Relaxed structures: Sn2Si5Ge7

One point defect at a time was put into Sn2Si5Ge7: Ge-on-Si antisite (site 1 of 5); Ge vacancy (site 7 of 7); Si-on-Sn antisite (site 1 of 2). The perfect cell has 28 atoms. Its lattice was held, and the atoms relaxed.

Sn2Si5Ge7 (P1), relaxed in r2SCAN+rVV10:
28
Lattice="0 -8.041 0 -8.7797 -2.0102 0.0114 -5.0711 2.0102 -9.1074" pbc="T T T"
Ge -6.396 -4.02 -8.91
Ge -6.396 0.001 -8.91
Si -10.646 -6.031 -7.781
Si -10.646 -2.011 -7.781
Ge -11.994 -8.041 -7.548
Ge -11.994 -4.02 -7.548
Sn -7.433 -4.021 -6.514
Sn -7.433 0 -6.514
Ge -8.989 -6.03 -6.061
Ge -8.989 -2.01 -6.061
Si -4.058 -6.03 -5.284
Si -4.058 -2.01 -5.284
Ge -5.347 -4.019 -4.957
Ge -5.347 0.001 -4.957
Si -9.812 -6.031 -3.819
Si -9.812 -2.011 -3.819
Ge -2.364 -6.031 -3.563
Ge -2.364 -2.01 -3.563
Sn -6.407 -8.042 -2.578
Sn -6.407 -4.022 -2.578
Ge -7.991 -6.032 -2.263
Ge -7.991 -2.011 -2.263
Si -3.199 -6.031 -1.29
Si -3.199 -2.01 -1.29
Ge -4.472 -8.04 -0.814
Ge -4.472 -4.02 -0.814
Si -8.775 -6.031 -0.011
Si -8.775 -2.011 -0.011

A neutral Ge-on-Si antisite (site 1 of 5) in Sn2Si5Ge7 (P1), 28-atom cell, relaxed in r2SCAN:
28
Lattice="0 -8.0632 0 -8.8057 -2.0158 0.011 -5.0866 2.0158 -9.134" pbc="T T T"
Ge -6.44 -4.001 -8.929
Ge -6.441 -0.029 -8.931
Si -10.666 -6.041 -7.801
Si -10.671 -2.023 -7.805
Ge -12.031 -4.032 -7.566
Ge -11.994 -8.062 -7.544
Sn -7.451 -4.027 -6.522
Sn -7.459 -0.006 -6.526
Ge -9.007 -6.043 -6.077
Ge -9.018 -2.02 -6.077
Si -4.06 -6.048 -5.294
Si -4.068 -2.015 -5.296
Ge -5.353 -4.034 -4.973
Ge -5.358 0.005 -4.975
Si -9.841 -6.048 -3.832
Si -9.848 -2.016 -3.837
Ge -2.37 -6.046 -3.567
Ge -2.371 -2.017 -3.572
Sn -6.423 -8.058 -2.592
Sn -6.432 -4.039 -2.598
Ge -8.02 -6.05 -2.268
Ge -8.003 -2.015 -2.312
Si -3.217 -6.041 -1.295
Si -3.218 -2.021 -1.297
Ge -4.487 -8.062 -0.82
Ge -4.501 -4.031 -0.826
Si -8.803 -6.048 -0.011
Ge -8.8 -2.016 -0.008

A neutral Ge-on-Si antisite (site 1 of 5) in Sn2Si5Ge7 (P1), 28-atom cell, relaxed in PBEsol:
28
Lattice="0 -8.0575 0.0001 -8.7866 -2.0144 0.0094 -5.0772 2.0144 -9.122" pbc="T T T"
Ge -6.428 -3.997 -8.921
Ge -6.428 -0.029 -8.922
Si -10.646 -6.036 -7.789
Si -10.65 -2.022 -7.794
Ge -12.006 -4.029 -7.562
Ge -11.966 -8.057 -7.54
Sn -7.439 -4.023 -6.516
Sn -7.45 -0.006 -6.52
Ge -8.992 -6.038 -6.064
Ge -9.005 -2.019 -6.064
Si -4.049 -6.043 -5.293
Si -4.059 -2.013 -5.295
Ge -5.339 -4.031 -4.972
Ge -5.345 0.005 -4.974
Si -9.825 -6.045 -3.821
Si -9.832 -2.014 -3.826
Ge -2.37 -6.041 -3.563
Ge -2.37 -2.016 -3.568
Sn -6.403 -8.052 -2.589
Sn -6.412 -4.038 -2.595
Ge -8.001 -6.047 -2.265
Ge -7.982 -2.013 -2.312
Si -3.213 -6.037 -1.295
Si -3.214 -2.02 -1.298
Ge -4.473 -8.056 -0.813
Ge -4.489 -4.028 -0.82
Si -8.784 -6.044 -0.009
Ge -8.78 -2.014 -0.009

A neutral Ge-on-Si antisite (site 1 of 5) in Sn2Si5Ge7 (P1), 28-atom cell, relaxed in r2SCAN+rVV10:
28
Lattice="0 -8.041 0 -8.7797 -2.0102 0.0114 -5.0711 2.0102 -9.1074" pbc="T T T"
Ge -6.42 -3.99 -8.904
Ge -6.42 -0.029 -8.905
Si -10.635 -6.025 -7.778
Si -10.639 -2.017 -7.782
Ge -11.958 -8.04 -7.524
Ge -11.995 -4.021 -7.546
Sn -7.429 -4.016 -6.503
Sn -7.438 -0.005 -6.507
Ge -8.981 -6.027 -6.057
Ge -8.993 -2.014 -6.057
Si -4.048 -6.031 -5.281
Si -4.056 -2.009 -5.283
Ge -5.336 -4.023 -4.96
Ge -5.341 0.005 -4.962
Si -9.813 -6.032 -3.818
Si -9.82 -2.01 -3.822
Ge -2.365 -6.029 -3.557
Ge -2.365 -2.011 -3.561
Sn -6.401 -8.036 -2.585
Sn -6.41 -4.028 -2.59
Ge -7.995 -6.034 -2.262
Ge -7.978 -2.009 -2.304
Si -3.208 -6.025 -1.291
Si -3.209 -2.015 -1.294
Ge -4.472 -8.04 -0.815
Ge -4.487 -4.02 -0.822
Si -8.776 -6.031 -0.009
Ge -8.774 -2.01 -0.007

A neutral Ge vacancy (site 7 of 7) in Sn2Si5Ge7 (P1), 28-atom cell, relaxed in r2SCAN:
27
Lattice="0 -8.0632 0 -8.8057 -2.0158 0.011 -5.0866 2.0158 -9.134" pbc="T T T"
Ge -6.285 0.141 -9.054
Ge -6.448 -4.003 -8.956
Si -10.668 -6.037 -7.804
Si -10.661 -1.98 -7.848
Ge -12.031 -4.003 -7.577
Ge -12.043 -8.046 -7.494
Sn -7.317 0.07 -6.585
Sn -7.384 -3.969 -6.506
Ge -8.969 -6.013 -6.093
Ge -8.976 -1.919 -6.142
Si -4.007 -1.956 -5.264
Si -4.133 -6.118 -5.2
Ge -5.276 -4.005 -4.924
Ge -5.468 -0.084 -4.722
Si -9.8 -5.998 -3.82
Si -9.626 -1.826 -3.828
Ge -2.348 -5.998 -3.568
Ge -2.216 -1.887 -3.564
Sn -6.468 -3.921 -2.576
Sn -7.245 -0.961 -2.407
Ge -7.912 -6.206 -2.313
Si -3.29 -6.104 -1.326
Si -3.181 -1.967 -1.314
Ge -4.697 -8.148 -0.955
Ge -4.449 -4.014 -0.867
Si -8.641 -9.907 -0.103
Si -8.801 -6.011 -0.07

A neutral Ge vacancy (site 7 of 7) in Sn2Si5Ge7 (P1), 28-atom cell, relaxed in PBEsol:
27
Lattice="0 -8.0575 0.0001 -8.7866 -2.0144 0.0094 -5.0772 2.0144 -9.122" pbc="T T T"
Ge -6.274 0.138 -9.056
Ge -6.436 -4.015 -8.959
Si -10.65 -6.034 -7.796
Si -10.642 -1.98 -7.834
Ge -12.014 -4.002 -7.572
Ge -12.025 -8.043 -7.492
Sn -7.293 0.064 -6.58
Sn -7.36 -3.971 -6.498
Ge -8.951 -6.016 -6.085
Ge -8.957 -1.922 -6.121
Si -3.998 -1.949 -5.256
Si -4.126 -6.119 -5.194
Ge -5.258 -3.998 -4.896
Ge -5.462 -0.081 -4.689
Si -9.78 -6 -3.809
Si -9.575 -1.843 -3.79
Ge -2.333 -6.009 -3.565
Ge -2.209 -1.886 -3.559
Sn -6.501 -3.881 -2.56
Sn -7.19 -0.904 -2.407
Ge -7.879 -6.198 -2.317
Si -3.297 -6.102 -1.332
Si -3.186 -1.965 -1.316
Ge -4.706 -8.137 -0.969
Ge -4.451 -4.009 -0.872
Si -8.611 -9.913 -0.142
Si -8.788 -6.015 -0.077

A neutral Ge vacancy (site 7 of 7) in Sn2Si5Ge7 (P1), 28-atom cell, relaxed in r2SCAN+rVV10:
27
Lattice="0 -8.041 0 -8.7797 -2.0102 0.0114 -5.0711 2.0102 -9.1074" pbc="T T T"
Ge -6.265 0.142 -9.036
Ge -6.433 -3.998 -8.932
Si -10.641 -6.023 -7.778
Si -10.631 -1.976 -7.824
Ge -11.999 -3.993 -7.556
Ge -12.014 -8.028 -7.47
Sn -7.288 0.071 -6.572
Sn -7.36 -3.958 -6.485
Ge -8.941 -5.998 -6.074
Ge -8.946 -1.912 -6.123
Si -4.124 -6.106 -5.181
Si -3.994 -1.947 -5.249
Ge -5.258 -3.992 -4.904
Ge -5.458 -0.085 -4.698
Si -9.77 -5.982 -3.807
Si -9.584 -1.82 -3.809
Ge -2.34 -5.984 -3.556
Ge -2.204 -1.877 -3.556
Sn -6.458 -3.903 -2.566
Sn -7.202 -0.94 -2.4
Ge -7.883 -6.187 -2.307
Si -3.29 -6.094 -1.324
Si -3.173 -1.963 -1.314
Ge -4.693 -8.131 -0.953
Ge -4.438 -4.004 -0.866
Si -8.611 -9.881 -0.113
Si -8.779 -5.997 -0.072

A neutral Si-on-Sn antisite (site 1 of 2) in Sn2Si5Ge7 (P1), 28-atom cell, relaxed in r2SCAN:
28
Lattice="0 -8.0632 0 -8.8057 -2.0158 0.011 -5.0866 2.0158 -9.134" pbc="T T T"
Si -5.081 -1.996 -9.104
Si -5.107 1.994 -9.116
Ge -6.403 -4.028 -8.928
Ge -6.482 -0.003 -8.774
Si -10.638 -6.073 -7.804
Si -10.63 -1.991 -7.797
Ge -12.027 -8.066 -7.563
Ge -11.979 -4.028 -7.536
Sn -7.449 -4.031 -6.536
Si -7.455 -0.001 -6.528
Ge -8.901 -6.162 -6.118
Ge -8.897 -1.899 -6.111
Si -4.116 -6.072 -5.308
Si -4.107 -1.99 -5.294
Ge -5.517 0.001 -5.052
Ge -5.361 -4.03 -4.977
Si -9.841 -6.072 -3.88
Si -9.808 -1.993 -3.866
Ge -2.393 -6.064 -3.59
Ge -2.348 -1.999 -3.606
Sn -6.478 -8.06 -2.593
Sn -6.44 -4.038 -2.595
Ge -8.061 -6.03 -2.247
Ge -8.041 -2.035 -2.239
Si -3.197 -6.046 -1.297
Si -3.179 -2.017 -1.285
Ge -4.491 -8.066 -0.854
Ge -4.486 -4.028 -0.839

A neutral Si-on-Sn antisite (site 1 of 2) in Sn2Si5Ge7 (P1), 28-atom cell, relaxed in PBEsol:
28
Lattice="0 -8.0575 0.0001 -8.7866 -2.0144 0.0094 -5.0772 2.0144 -9.122" pbc="T T T"
Si -5.07 -1.992 -9.087
Si -5.098 1.99 -9.101
Ge -6.387 -4.024 -8.921
Ge -6.47 -0.004 -8.762
Si -10.616 -6.069 -7.793
Si -10.608 -1.989 -7.786
Ge -12.001 -8.061 -7.558
Ge -11.95 -4.024 -7.53
Sn -7.439 -4.028 -6.532
Si -7.444 -0.001 -6.52
Ge -8.886 -6.16 -6.106
Ge -8.882 -1.896 -6.1
Si -4.108 -6.07 -5.307
Si -4.099 -1.986 -5.291
Ge -5.348 -4.027 -4.977
Ge -5.508 0.002 -5.048
Si -9.826 -6.068 -3.873
Si -9.789 -1.991 -3.858
Ge -2.393 -6.061 -3.587
Ge -2.345 -1.996 -3.604
Sn -6.463 -8.053 -2.587
Sn -6.421 -4.037 -2.595
Ge -8.047 -6.024 -2.244
Ge -8.022 -2.036 -2.235
Si -3.191 -6.041 -1.297
Si -3.17 -2.016 -1.288
Ge -4.477 -8.06 -0.85
Ge -4.472 -4.025 -0.836

A neutral Si-on-Sn antisite (site 1 of 2) in Sn2Si5Ge7 (P1), 28-atom cell, relaxed in r2SCAN+rVV10:
28
Lattice="0 -8.041 0 -8.7797 -2.0102 0.0114 -5.0711 2.0102 -9.1074" pbc="T T T"
Si -5.065 -1.989 -9.076
Si -5.092 1.988 -9.088
Ge -6.383 -4.016 -8.902
Ge -6.462 -0.004 -8.748
Si -10.606 -6.056 -7.781
Si -10.598 -1.985 -7.774
Ge -11.991 -8.044 -7.542
Ge -11.941 -4.017 -7.515
Sn -7.428 -4.02 -6.516
Si -7.434 -0.001 -6.509
Ge -8.876 -6.146 -6.098
Ge -8.871 -1.893 -6.091
Si -4.104 -6.056 -5.294
Si -4.094 -1.983 -5.28
Ge -5.344 -4.018 -4.963
Ge -5.501 0.001 -5.039
Si -9.813 -6.055 -3.868
Si -9.779 -1.987 -3.853
Ge -2.388 -6.048 -3.58
Ge -2.342 -1.993 -3.597
Sn -6.457 -8.037 -2.585
Sn -6.419 -4.027 -2.588
Ge -8.038 -6.013 -2.24
Ge -8.017 -2.029 -2.231
Si -3.188 -6.029 -1.293
Si -3.169 -2.012 -1.283
Ge -4.476 -8.044 -0.851
Ge -4.471 -4.017 -0.836
